Relaxed structures: MgSe

Films of MgSe with (110) faces were cut to different thicknesses. Each has the bulk's composition, and bare surfaces. The in-plane lattice was held at the bulk's, and all atoms relaxed.

The (110) surface of MgSe (Fm-3m), 5.8 Å film, relaxed in PBE (GPAW):
6
Lattice="3.892 0 0 0 5.5041 0 0 0 16.8922" pbc="T T F"
Se 1.946 0.114 6.475
Mg 1.946 2.866 6.688
Mg 0 0.114 8.446
Se 0 2.866 8.446
Mg 1.946 2.866 10.204
Se 1.946 0.114 10.417

The (110) surface of MgSe (Fm-3m), 7.8 Å film, relaxed in PBE (GPAW):
8
Lattice="3.892 0 0 0 5.5041 0 0 0 18.8384" pbc="T T F"
Se 1.946 0.114 6.332
Mg 1.946 2.866 6.853
Mg 0 0.114 8.071
Se 0 2.866 8.515
Se 1.946 0.114 10.323
Mg 1.946 2.866 10.767
Mg 0 0.114 11.985
Se 0 2.866 12.506

The (110) surface of MgSe (Fm-3m), 9.7 Å film, relaxed in PBE (GPAW):
10
Lattice="3.892 0 0 0 5.5041 0 0 0 20.7845" pbc="T T F"
Se 1.946 0.114 6.432
Mg 1.946 2.866 6.759
Mg 0 0.114 8.279
Se 0 2.866 8.46
Se 1.946 0.114 10.392
Mg 1.946 2.866 10.392
Se 0 2.866 12.324
Mg 0 0.114 12.506
Mg 1.946 2.866 14.025
Se 1.946 0.114 14.353

The (110) surface of MgSe (Fm-3m), 11.7 Å film, relaxed in PBE (GPAW):
12
Lattice="3.892 0 0 0 5.5041 0 0 0 22.7306" pbc="T T F"
Se 1.946 0.114 6.366
Mg 1.946 2.866 6.808
Mg 0 0.114 8.152
Se 0 2.866 8.49
Se 1.946 0.114 10.329
Mg 1.946 2.866 10.572
Mg 0 0.114 12.159
Se 0 2.866 12.402
Se 1.946 0.114 14.24
Mg 1.946 2.866 14.579
Mg 0 0.114 15.923
Se 0 2.866 16.365
